Relaxed structures from a DFT study of As on N's site in Si2CN4 (Aea2)

They can include metastable forms and reference structures, such as a clean host or a free molecule. Learned potentials proposed many of the starting structures, and made any amorphous part.

A periodic cell (AsC12N47Si24, charge -4), relaxed in HSE06:
84
Lattice="10.9346 0 0 5.4673 -6.963 -7.2743 5.4673 6.963 -7.2743" pbc="T T T"
C 16.345 0.015 -14.332
N 13.852 -1.166 -11.909
N 19.25 -1.192 -11.863
C 13.712 0.031 -11.906
C 19.119 0.003 -11.867
N 13.595 1.231 -11.849
N 18.967 1.192 -11.802
Si 13.153 -4.106 -9.659
Si 10.377 -2.818 -9.682
Si 15.82 -2.819 -9.727
N 16.058 -1.144 -9.748
Si 16.946 2.769 -9.703
Si 11.427 2.874 -9.669
Si 14.206 4.134 -9.697
Si 7.609 -4.246 -9.636
C 16.365 -0.007 -9.569
Si 8.628 4.298 -9.623
N 10.708 -1.159 -9.453
C 10.88 0.031 -9.468
N 16.685 1.13 -9.379
N 11.034 1.222 -9.444
N 15.646 3.599 -8.955
N 11.628 -3.748 -8.932
N 17.099 -3.564 -8.917
N 8.888 -3.242 -8.946
N 14.32 -3.1 -8.896
N 7.524 3.096 -8.949
N 12.953 3.201 -8.936
N 10.206 3.853 -8.935
N 6.069 5.345 -7.62
Si 11.5 -4.15 -7.259
Si 5.922 -4.067 -7.269
Si 8.743 -2.875 -7.276
Si 7.653 2.77 -7.27
Si 15.969 4.071 -7.317
Si 10.352 4.185 -7.258
Si 14.097 -2.605 -7.187
Si 13.127 2.781 -7.225
N 11.244 -5.813 -7.104
N 8.488 -1.208 -7.066
C 8.289 -0.029 -7.054
N 8.095 1.152 -7.005
N 10.517 5.842 -6.955
As 5.198 -6.172 -6.885
N 13.564 -1.097 -6.858
N 13.333 1.195 -6.859
N 13.003 -3.82 -6.504
N 7.466 -3.696 -6.492
N 10.211 -3.313 -6.516
N 15.669 -3.004 -6.49
C 12.981 0.004 -6.45
N 6.129 2.998 -6.481
N 11.636 3.361 -6.514
N 8.852 3.744 -6.509
N 14.402 3.811 -6.53
C 11.729 -0.072 -5.367
N 11.276 -1.26 -5.063
Si 10.523 -2.698 -4.905
N 11.238 1.043 -4.886
Si 11.499 2.678 -4.91
Si 7.689 -4.084 -4.84
Si 13.142 -4.121 -4.817
Si 4.9 -2.77 -4.805
Si 5.978 2.802 -4.795
Si 8.736 4.123 -4.842
Si 14.171 4.123 -4.843
N 5.339 -1.164 -4.464
C 5.452 0.024 -4.446
N 5.603 1.212 -4.363
N 11.606 -3.818 -4.087
N 6.156 -3.744 -4.075
N 8.921 -3.071 -4.124
N 12.977 3.144 -4.065
N 7.486 3.224 -4.065
N 10.214 3.638 -4.096
N 4.774 3.82 -4.092
N 3.396 -3.133 -4.038
C 8.269 0.022 -2.176
N 8.033 1.198 -2.223
N 8.474 -1.163 -2.103
N 2.77 -1.102 -2.051
N 2.298 1.156 -1.894
C 2.08 -0.091 -1.578
C 0.896 -0.396 -0.555

A periodic cell (AsC12N47Si24, charge +2), relaxed in DD-RSH-CAM:
84
Lattice="10.9346 0 0 5.4673 -6.963 -7.2743 5.4673 6.963 -7.2743" pbc="T T T"
C 16.407 0.016 -14.353
C 11.25 -0.408 -14.058
As 11.134 1.128 -12.932
N 12.985 1.148 -12.299
C 13.498 0.012 -12.095
N 19.305 -1.199 -11.957
N 13.872 -1.075 -11.942
C 19.107 -0.023 -11.948
N 18.945 1.159 -11.921
Si 7.688 -4.16 -9.668
Si 13.147 -4.16 -9.692
Si 10.424 -2.814 -9.716
Si 15.868 -2.847 -9.675
Si 16.958 2.747 -9.727
Si 11.43 2.836 -9.707
Si 14.2 4.122 -9.684
Si 8.702 4.151 -9.693
C 10.944 0.005 -9.552
N 11.127 1.185 -9.591
N 10.78 -1.173 -9.509
C 16.454 -0.062 -9.496
N 16.677 1.105 -9.526
N 16.227 -1.23 -9.427
N 11.642 -3.769 -8.951
N 8.919 -3.181 -8.953
N 12.926 3.227 -8.956
N 15.672 3.603 -8.953
N 17.094 -3.805 -8.892
N 14.37 -3.222 -8.931
N 7.486 3.2 -8.933
N 10.209 3.767 -8.942
Si 11.477 -4.149 -7.282
Si 14.145 -2.779 -7.291
Si 8.83 -2.716 -7.311
Si 7.704 2.83 -7.274
Si 13.074 2.812 -7.291
Si 15.83 3.853 -7.301
Si 10.4 4.178 -7.281
Si 6.035 -3.894 -7.202
N 5.416 5.554 -7.182
N 13.708 -1.176 -7.098
N 8.561 -1.083 -7.12
C 13.566 0.005 -7.116
C 8.353 0.083 -7.09
N 13.417 1.185 -7.098
N 10.772 5.8 -7.072
N 11.096 -5.767 -7.03
N 8.161 1.252 -7.013
N 12.986 -3.788 -6.524
N 7.542 -3.538 -6.514
N 10.278 -3.176 -6.516
N 15.672 -3.032 -6.511
N 6.175 3.096 -6.505
N 11.602 3.212 -6.504
N 14.345 3.706 -6.512
N 8.878 3.848 -6.513
Si 13.141 -4.163 -4.86
Si 7.668 -3.99 -4.886
Si 10.441 -2.811 -4.848
Si 4.879 -2.711 -4.824
Si 6.011 2.819 -4.816
Si 11.463 2.805 -4.839
Si 8.756 4.13 -4.842
Si 14.183 4.121 -4.838
N 10.724 -1.179 -4.578
C 10.921 -0.002 -4.619
N 11.11 1.174 -4.612
N 5.219 -1.119 -4.495
C 5.462 0.046 -4.525
N 5.708 1.205 -4.499
N 11.644 -3.782 -4.101
N 6.142 -3.716 -4.132
N 8.939 -3.268 -4.072
N 3.415 -3.201 -4.087
N 12.961 3.183 -4.063
N 7.507 3.26 -4.079
N 4.775 3.783 -4.113
N 10.24 3.777 -4.08
N 8.034 1.155 -2.254
N 2.866 -1.184 -2.196
N 8.501 -1.186 -2.195
C 2.716 -0.003 -2.189
C 8.259 -0.015 -2.246
N 2.555 1.179 -2.119

A periodic cell (AsC12N47Si24, charge +1, net moment 1 μB), relaxed in DD-RSH-CAM:
84
Lattice="10.9346 0 0 5.4673 -6.963 -7.2743 5.4673 6.963 -7.2743" pbc="T T T"
C 16.408 0.017 -14.364
As 10.728 1.169 -13.288
N 19.325 -1.189 -11.979
N 13.431 1.222 -11.99
N 13.905 -1.117 -11.887
C 19.068 -0.025 -11.926
C 13.686 0.052 -11.945
N 18.837 1.143 -11.858
Si 7.692 -4.153 -9.68
Si 13.158 -4.156 -9.693
Si 10.431 -2.804 -9.709
Si 15.87 -2.838 -9.69
Si 16.956 2.747 -9.732
Si 11.436 2.845 -9.72
Si 8.701 4.142 -9.694
Si 14.197 4.13 -9.696
N 11.11 1.197 -9.557
N 10.766 -1.162 -9.508
C 16.455 -0.057 -9.497
C 10.937 0.017 -9.547
N 16.7 1.104 -9.523
N 16.216 -1.22 -9.425
N 12.927 3.237 -8.951
N 15.655 3.565 -8.959
N 11.655 -3.755 -8.944
N 17.111 -3.771 -8.916
N 8.929 -3.197 -8.948
N 14.384 -3.226 -8.921
N 7.483 3.195 -8.928
N 10.207 3.767 -8.94
Si 11.492 -4.145 -7.276
Si 8.815 -2.766 -7.292
Si 14.169 -2.772 -7.28
Si 7.71 2.81 -7.268
Si 13.073 2.817 -7.291
Si 15.841 3.823 -7.31
Si 10.389 4.176 -7.278
N 16.33 5.504 -7.28
Si 6.038 -3.905 -7.229
N 11.122 -5.77 -7.054
N 13.693 -1.175 -7.109
N 8.516 -1.131 -7.101
C 8.327 0.04 -7.093
C 13.555 0.006 -7.124
N 13.404 1.185 -7.102
N 10.758 5.803 -7.082
N 8.151 1.214 -7.043
C 5.492 6.603 -6.978
N 13.009 -3.794 -6.518
N 7.548 -3.626 -6.507
N 10.285 -3.183 -6.513
N 15.708 -2.979 -6.511
N 6.179 3.069 -6.499
N 11.607 3.228 -6.505
N 14.356 3.689 -6.513
N 8.879 3.824 -6.513
Si 7.687 -4.07 -4.854
Si 13.128 -4.164 -4.848
Si 10.427 -2.796 -4.845
Si 4.903 -2.723 -4.81
Si 6.028 2.814 -4.806
Si 11.464 2.825 -4.84
Si 14.2 4.124 -4.846
Si 8.745 4.187 -4.839
N 10.769 -1.166 -4.606
C 10.951 0.011 -4.637
N 11.134 1.188 -4.622
N 5.184 -1.116 -4.46
C 5.45 0.043 -4.502
N 5.712 1.2 -4.485
N 11.635 -3.762 -4.097
N 6.162 -3.695 -4.115
N 3.423 -3.225 -4.085
N 8.915 -3.169 -4.09
N 7.522 3.245 -4.076
N 12.973 3.198 -4.073
N 4.785 3.78 -4.106
N 10.238 3.769 -4.083
N 2.861 -1.189 -2.208
C 2.71 -0.007 -2.208
C 8.267 -0.011 -2.209
N 2.545 1.174 -2.155
N 8.035 1.158 -2.229
N 8.517 -1.179 -2.141

A periodic cell (AsC12N47Si24), relaxed in DD-RSH-CAM:
84
Lattice="10.9346 0 0 5.4673 -6.963 -7.2743 5.4673 6.963 -7.2743" pbc="T T T"
C 16.4 0.024 -14.359
N 19.37 -1.168 -11.939
N 13.869 -1.139 -11.907
C 13.677 0.038 -11.912
C 19.062 -0.015 -11.892
N 13.491 1.216 -11.875
N 18.746 1.131 -11.812
Si 13.165 -4.153 -9.687
Si 7.691 -4.132 -9.692
Si 10.438 -2.802 -9.705
Si 15.874 -2.814 -9.693
Si 16.956 2.775 -9.721
Si 11.453 2.851 -9.706
Si 8.712 4.145 -9.692
Si 14.212 4.141 -9.687
N 10.744 -1.152 -9.503
N 16.149 -1.176 -9.454
C 10.94 0.025 -9.531
C 16.425 -0.021 -9.502
N 16.701 1.133 -9.502
N 11.135 1.201 -9.514
N 11.666 -3.739 -8.934
N 17.139 -3.699 -8.935
N 8.941 -3.208 -8.944
N 14.388 -3.217 -8.922
N 7.492 3.203 -8.922
N 12.946 3.245 -8.935
N 15.676 3.605 -8.943
N 10.218 3.776 -8.932
Si 11.489 -4.129 -7.269
Si 5.993 -3.996 -7.254
Si 8.768 -2.817 -7.281
Si 14.184 -2.768 -7.273
Si 7.727 2.772 -7.271
Si 13.117 2.839 -7.278
Si 15.911 3.864 -7.284
Si 10.394 4.173 -7.269
N 11.119 -5.763 -7.065
N 8.394 -1.19 -7.066
N 13.679 -1.165 -7.128
C 8.32 -0.004 -7.111
C 13.573 0.019 -7.118
N 8.259 1.186 -7.117
N 13.452 1.204 -7.071
N 5.609 5.446 -7.144
N 10.741 5.811 -7.064
C 5.484 6.594 -7.017
As 15.735 -5.763 -6.516
N 12.996 -3.768 -6.501
N 7.525 -3.726 -6.516
N 10.262 -3.184 -6.511
N 15.724 -2.957 -6.515
N 6.187 2.95 -6.501
N 11.634 3.243 -6.505
N 14.395 3.725 -6.51
N 8.888 3.798 -6.508
Si 13.12 -4.168 -4.835
Si 7.665 -4.111 -4.846
Si 4.912 -2.759 -4.814
Si 10.407 -2.788 -4.844
Si 6.039 2.771 -4.799
Si 11.477 2.845 -4.841
Si 14.231 4.146 -4.847
Si 8.741 4.181 -4.84
N 10.744 -1.145 -4.639
C 10.945 0.029 -4.65
N 11.146 1.204 -4.622
N 5.145 -1.133 -4.452
C 5.443 0.016 -4.462
N 5.733 1.168 -4.409
N 6.173 -3.687 -4.086
N 11.63 -3.731 -4.087
N 3.428 -3.245 -4.077
N 8.9 -3.165 -4.09
N 7.531 3.224 -4.076
N 12.99 3.217 -4.087
N 4.806 3.765 -4.102
N 10.247 3.787 -4.087
N 2.873 -1.178 -2.225
C 2.7 0.001 -2.226
C 8.27 -0.002 -2.2
N 2.519 1.18 -2.185
N 8.003 1.157 -2.238
N 8.535 -1.167 -2.133

A periodic cell (AsC12N47Si24, charge -1, net moment 1 μB), relaxed in DD-RSH-CAM:
84
Lattice="10.9346 0 0 5.4673 -6.963 -7.2743 5.4673 6.963 -7.2743" pbc="T T T"
C 16.388 0.023 -14.352
N 19.353 -1.166 -11.901
N 13.871 -1.139 -11.878
C 13.673 0.038 -11.898
C 19.061 -0.009 -11.881
N 13.499 1.216 -11.859
N 18.739 1.136 -11.807
Si 7.676 -4.132 -9.684
Si 13.15 -4.149 -9.68
Si 10.419 -2.804 -9.698
Si 15.871 -2.823 -9.68
Si 16.93 2.79 -9.703
Si 11.444 2.851 -9.696
Si 8.697 4.146 -9.682
Si 14.2 4.141 -9.68
N 10.739 -1.154 -9.497
N 16.161 -1.18 -9.46
C 10.931 0.023 -9.522
C 16.41 -0.018 -9.503
N 16.659 1.142 -9.503
N 11.124 1.199 -9.496
N 11.65 -3.735 -8.924
N 17.13 -3.706 -8.928
N 8.924 -3.202 -8.935
N 14.373 -3.209 -8.917
N 7.485 3.188 -8.922
N 12.933 3.244 -8.926
N 15.652 3.617 -8.933
N 10.205 3.77 -8.921
Si 11.478 -4.128 -7.26
Si 8.748 -2.813 -7.27
Si 14.183 -2.773 -7.26
Si 7.685 2.792 -7.257
Si 13.12 2.851 -7.265
Si 15.93 3.99 -7.276
Si 10.378 4.17 -7.259
N 5.775 5.436 -7.253
C 5.953 6.639 -7.251
Si 5.957 -4.072 -7.232
N 11.11 -5.765 -7.061
N 8.41 -1.176 -7.066
N 13.678 -1.161 -7.123
C 8.3 0.009 -7.099
C 13.568 0.024 -7.109
N 8.208 1.195 -7.092
N 13.44 1.208 -7.058
N 10.729 5.81 -7.057
As 15.823 -5.921 -6.579
N 12.979 -3.758 -6.493
N 7.51 -3.711 -6.507
N 10.249 -3.187 -6.503
N 15.713 -2.96 -6.51
N 6.152 2.961 -6.49
N 11.621 3.243 -6.499
N 14.383 3.747 -6.507
N 8.876 3.791 -6.497
Si 13.112 -4.168 -4.83
Si 7.648 -4.117 -4.849
Si 4.9 -2.774 -4.816
Si 10.39 -2.795 -4.834
Si 6.016 2.774 -4.801
Si 11.469 2.845 -4.834
Si 8.726 4.181 -4.83
Si 14.219 4.154 -4.848
N 10.726 -1.148 -4.637
C 10.934 0.025 -4.646
N 11.142 1.199 -4.625
C 5.434 0.009 -4.461
N 5.155 -1.145 -4.445
N 5.708 1.166 -4.413
N 6.163 -3.691 -4.073
N 11.619 -3.73 -4.078
N 3.415 -3.244 -4.067
N 8.883 -3.169 -4.084
N 7.512 3.226 -4.068
N 12.977 3.224 -4.083
N 4.785 3.76 -4.089
N 10.231 3.774 -4.078
N 2.881 -1.177 -2.224
C 2.706 0.003 -2.228
C 8.243 0.001 -2.199
N 2.556 1.187 -2.224
N 7.983 1.163 -2.237
N 8.483 -1.167 -2.148

A periodic cell (AsC12N47Si24, charge -2), relaxed in DD-RSH-CAM:
84
Lattice="10.9346 0 0 5.4673 -6.963 -7.2743 5.4673 6.963 -7.2743" pbc="T T T"
C 16.405 0.022 -14.309
N 13.807 -1.163 -11.916
N 19.293 -1.158 -11.864
C 13.65 0.021 -11.918
C 19.135 0.027 -11.897
N 13.516 1.206 -11.864
N 18.951 1.206 -11.873
Si 13.138 -4.172 -9.673
Si 10.4 -2.817 -9.675
Si 15.835 -2.788 -9.688
Si 16.961 2.769 -9.701
Si 11.409 2.86 -9.668
Si 14.201 4.106 -9.682
Si 7.643 -4.234 -9.624
Si 8.636 4.303 -9.613
N 10.732 -1.16 -9.451
N 15.914 -1.114 -9.51
C 10.907 0.021 -9.472
C 16.343 -0.006 -9.545
N 16.762 1.104 -9.546
N 11.085 1.202 -9.441
N 11.645 -3.749 -8.914
N 17.136 -3.536 -8.927
N 8.922 -3.243 -8.924
N 14.356 -3.234 -8.908
N 7.521 3.117 -8.94
N 12.921 3.245 -8.919
N 15.629 3.532 -8.941
N 10.2 3.823 -8.915
N 6.052 5.357 -7.723
Si 5.982 -4.079 -7.287
Si 8.744 -2.824 -7.273
Si 14.192 -2.781 -7.252
Si 7.683 2.802 -7.265
Si 13.165 2.887 -7.254
Si 15.996 4.086 -7.34
Si 10.391 4.177 -7.253
Si 11.478 -4.128 -7.244
N 8.449 -1.169 -7.102
N 13.77 -1.135 -7.107
C 8.273 0.007 -7.076
C 13.644 0.05 -7.094
N 11.151 -5.769 -7.022
N 8.111 1.183 -7.004
N 13.509 1.237 -7.048
N 10.738 5.812 -6.988
As 5.244 -6.161 -6.94
N 7.495 -3.678 -6.485
N 12.972 -3.726 -6.482
N 10.244 -3.194 -6.494
N 15.693 -3.073 -6.482
N 6.166 3.063 -6.478
N 11.652 3.253 -6.491
N 8.896 3.767 -6.493
N 14.425 3.837 -6.52
Si 7.635 -4.127 -4.846
Si 13.153 -4.104 -4.809
Si 4.903 -2.774 -4.801
Si 10.391 -2.809 -4.827
Si 5.997 2.804 -4.806
Si 11.486 2.84 -4.825
Si 8.72 4.159 -4.835
Si 14.21 4.164 -4.829
N 11.101 1.194 -4.655
N 10.73 -1.161 -4.626
C 10.924 0.016 -4.65
N 5.317 -1.157 -4.536
C 5.456 0.022 -4.516
N 5.616 1.202 -4.46
N 11.626 -3.751 -4.08
N 6.138 -3.741 -4.063
N 8.877 -3.182 -4.085
N 7.508 3.203 -4.063
N 12.997 3.171 -4.068
N 4.791 3.805 -4.079
N 10.231 3.777 -4.083
N 3.398 -3.121 -4.034
C 8.248 -0.026 -2.196
N 7.952 1.13 -2.24
N 8.519 -1.189 -2.146
N 2.799 -1.093 -2.067
N 2.295 1.156 -1.949
C 2.1 -0.088 -1.626
C 0.902 -0.401 -0.625

A periodic cell (AsC12N47Si24, charge -3, net moment 1 μB), relaxed in DD-RSH-CAM:
84
Lattice="10.9346 0 0 5.4673 -6.963 -7.2743 5.4673 6.963 -7.2743" pbc="T T T"
C 16.399 0.017 -14.316
N 13.815 -1.162 -11.912
N 19.303 -1.158 -11.859
C 13.651 0.02 -11.931
C 19.136 0.025 -11.898
N 13.52 1.205 -11.879
N 18.934 1.2 -11.873
Si 13.138 -4.168 -9.677
Si 10.398 -2.821 -9.683
Si 15.835 -2.778 -9.691
Si 16.959 2.785 -9.698
Si 11.415 2.863 -9.669
Si 14.212 4.107 -9.681
Si 7.636 -4.255 -9.617
C 16.318 0.009 -9.559
N 16.739 1.117 -9.556
Si 8.62 4.325 -9.611
N 10.751 -1.163 -9.469
N 15.881 -1.097 -9.53
C 10.926 0.018 -9.486
N 11.106 1.198 -9.45
N 11.645 -3.75 -8.916
N 17.144 -3.493 -8.927
N 8.922 -3.227 -8.935
N 14.35 -3.223 -8.915
N 7.523 3.104 -8.945
N 12.929 3.244 -8.919
N 15.642 3.561 -8.939
N 10.2 3.812 -8.919
N 6.123 5.347 -7.523
Si 5.975 -4.089 -7.3
Si 8.743 -2.824 -7.284
Si 14.193 -2.785 -7.254
Si 7.669 2.804 -7.268
Si 13.171 2.895 -7.251
Si 16.037 4.117 -7.32
Si 10.381 4.171 -7.261
Si 11.477 -4.132 -7.248
N 8.471 -1.166 -7.099
N 13.756 -1.138 -7.11
C 8.302 0.012 -7.085
C 13.635 0.048 -7.096
N 13.501 1.235 -7.052
As 16.158 -6.15 -6.98
N 11.152 -5.774 -7.028
N 8.154 1.189 -7.026
N 10.735 5.808 -6.99
N 7.492 -3.662 -6.49
N 12.97 -3.729 -6.484
N 10.244 -3.2 -6.498
N 15.691 -3.061 -6.484
N 6.142 2.971 -6.486
N 11.65 3.254 -6.495
N 8.892 3.758 -6.491
N 14.427 3.836 -6.52
Si 7.63 -4.127 -4.859
Si 13.154 -4.105 -4.809
Si 4.901 -2.783 -4.804
Si 10.389 -2.811 -4.831
Si 5.994 2.784 -4.81
Si 11.49 2.843 -4.825
Si 8.716 4.159 -4.841
Si 14.213 4.159 -4.835
C 10.921 0.017 -4.655
N 11.096 1.195 -4.666
N 10.722 -1.16 -4.64
N 5.318 -1.164 -4.533
C 5.457 0.014 -4.485
N 5.622 1.191 -4.399
N 6.144 -3.737 -4.061
N 11.626 -3.748 -4.084
N 8.878 -3.189 -4.087
N 7.504 3.203 -4.067
N 12.997 3.176 -4.074
N 4.793 3.794 -4.084
N 10.228 3.779 -4.086
N 3.403 -3.133 -4.037
N 8.5 -1.187 -2.165
C 8.244 -0.022 -2.206
N 7.951 1.134 -2.248
N 2.771 -1.102 -2.067
N 2.284 1.169 -1.916
C 2.031 -0.1 -1.568
C 0.954 -0.387 -0.619

A periodic cell (AsC12N47Si24, charge -4), relaxed in DD-RSH-CAM:
84
Lattice="10.9346 0 0 5.4673 -6.963 -7.2743 5.4673 6.963 -7.2743" pbc="T T T"
C 16.382 0.021 -14.335
N 13.853 -1.136 -11.885
C 13.67 0.042 -11.934
C 19.114 0.022 -11.891
N 13.532 1.226 -11.891
N 18.872 1.191 -11.872
N 19.31 -1.156 -11.839
Si 13.135 -4.134 -9.68
Si 10.379 -2.83 -9.687
Si 15.844 -2.766 -9.68
Si 16.931 2.84 -9.703
Si 11.43 2.856 -9.666
Si 14.203 4.138 -9.678
Si 7.618 -4.296 -9.603
C 16.272 0.049 -9.568
N 16.561 1.195 -9.611
Si 8.611 4.323 -9.606
N 10.741 -1.17 -9.49
N 15.956 -1.094 -9.497
C 10.949 0.005 -9.51
N 11.167 1.178 -9.472
N 7.503 3.082 -8.952
N 11.637 -3.743 -8.917
N 17.132 -3.501 -8.917
N 8.907 -3.219 -8.939
N 14.339 -3.181 -8.921
N 12.941 3.244 -8.911
N 15.657 3.674 -8.939
N 10.194 3.766 -8.918
Si 5.965 -4.122 -7.297
Si 11.463 -4.125 -7.25
Si 8.726 -2.811 -7.295
Si 7.634 2.828 -7.266
Si 16.065 4.141 -7.276
Si 10.361 4.167 -7.274
N 6.246 5.297 -7.271
Si 14.191 -2.784 -7.25
Si 13.168 2.909 -7.239
N 8.473 -1.15 -7.114
N 13.751 -1.132 -7.091
C 8.31 0.031 -7.098
C 13.629 0.055 -7.08
N 11.136 -5.769 -7.036
N 8.174 1.208 -7.041
N 13.493 1.241 -7.04
N 10.73 5.81 -7.019
As 5.249 -6.178 -6.939
N 12.959 -3.728 -6.486
N 7.483 -3.64 -6.489
N 10.229 -3.191 -6.504
N 15.685 -3.061 -6.486
N 6.096 2.871 -6.491
N 11.64 3.268 -6.493
N 8.885 3.752 -6.482
N 14.418 3.845 -6.512
Si 7.621 -4.112 -4.866
Si 13.146 -4.103 -4.807
Si 4.893 -2.793 -4.807
Si 10.378 -2.79 -4.839
Si 5.986 2.766 -4.807
Si 11.483 2.862 -4.82
Si 8.706 4.18 -4.842
Si 14.203 4.154 -4.83
N 10.694 -1.137 -4.661
C 10.897 0.04 -4.664
N 11.069 1.217 -4.676
N 5.283 -1.157 -4.573
C 5.461 0.01 -4.461
N 5.671 1.177 -4.314
N 11.622 -3.71 -4.093
N 8.874 -3.173 -4.085
N 7.492 3.226 -4.07
N 12.987 3.179 -4.071
N 4.778 3.768 -4.082
N 10.222 3.8 -4.08
N 6.147 -3.718 -4.05
N 3.409 -3.158 -4.038
N 8.412 -1.165 -2.194
C 8.223 0.012 -2.214
N 7.99 1.18 -2.239
N 2.784 -1.133 -2.024
N 2.251 1.161 -1.883
C 1.991 -0.136 -1.48
C 1.02 -0.417 -0.542

A periodic cell (AsC12N47Si24, charge -4), relaxed in DD-RSH-CAM:
84
Lattice="10.9346 0 0 5.4673 -6.963 -7.2743 5.4673 6.963 -7.2743" pbc="T T T"
C 16.347 0.014 -14.353
N 13.875 -1.151 -11.925
N 19.292 -1.187 -11.887
C 13.714 0.036 -11.924
C 19.129 -0.004 -11.887
N 13.576 1.226 -11.878
N 18.943 1.174 -11.824
Si 10.379 -2.825 -9.671
Si 15.823 -2.817 -9.703
N 16.043 -1.144 -9.692
Si 16.943 2.772 -9.702
Si 11.43 2.864 -9.665
Si 14.205 4.13 -9.689
Si 7.608 -4.253 -9.625
Si 13.156 -4.111 -9.647
C 16.358 -0.009 -9.573
Si 8.626 4.283 -9.612
N 10.697 -1.159 -9.476
C 10.888 0.021 -9.494
N 11.063 1.201 -9.481
N 16.686 1.126 -9.44
N 11.635 -3.744 -8.919
N 17.108 -3.558 -8.902
N 8.897 -3.258 -8.929
N 14.324 -3.117 -8.878
N 7.508 3.107 -8.93
N 12.947 3.204 -8.924
N 15.64 3.581 -8.947
N 10.197 3.819 -8.919
N 6.028 5.354 -7.656
Si 11.491 -4.151 -7.25
Si 5.927 -4.033 -7.252
Si 8.749 -2.857 -7.27
Si 7.662 2.779 -7.258
Si 15.967 4.063 -7.32
Si 10.366 4.176 -7.251
Si 14.083 -2.61 -7.172
Si 13.123 2.768 -7.218
N 11.214 -5.81 -7.106
N 8.508 -1.184 -7.097
C 8.288 -0.017 -7.07
N 8.068 1.152 -7.015
N 10.552 5.838 -7
As 5.229 -6.154 -6.894
N 13.301 1.179 -6.876
N 13.539 -1.111 -6.839
N 12.986 -3.817 -6.487
N 7.469 -3.656 -6.477
N 10.211 -3.302 -6.508
N 15.655 -3.003 -6.468
C 12.962 -0.005 -6.455
N 6.152 3.042 -6.465
N 11.646 3.363 -6.496
N 8.87 3.741 -6.493
N 14.413 3.777 -6.514
C 11.714 -0.063 -5.363
N 11.239 -1.237 -5.059
Si 10.53 -2.687 -4.902
N 11.264 1.063 -4.888
Si 11.503 2.691 -4.894
Si 7.69 -4.078 -4.836
Si 13.143 -4.131 -4.808
Si 4.897 -2.767 -4.788
Si 5.992 2.809 -4.789
Si 8.742 4.132 -4.829
Si 14.181 4.117 -4.834
N 5.299 -1.151 -4.468
C 5.457 0.025 -4.472
N 5.651 1.2 -4.42
N 11.621 -3.791 -4.075
N 6.167 -3.72 -4.059
N 8.932 -3.092 -4.109
N 10.216 3.652 -4.075
N 4.771 3.789 -4.072
N 3.404 -3.159 -4.021
N 7.489 3.24 -4.046
N 12.976 3.161 -4.049
C 8.264 0.018 -2.189
N 8.018 1.187 -2.231
N 8.475 -1.159 -2.13
N 2.765 -1.121 -2.046
N 2.281 1.138 -1.923
C 2.075 -0.106 -1.606
C 0.881 -0.407 -0.582
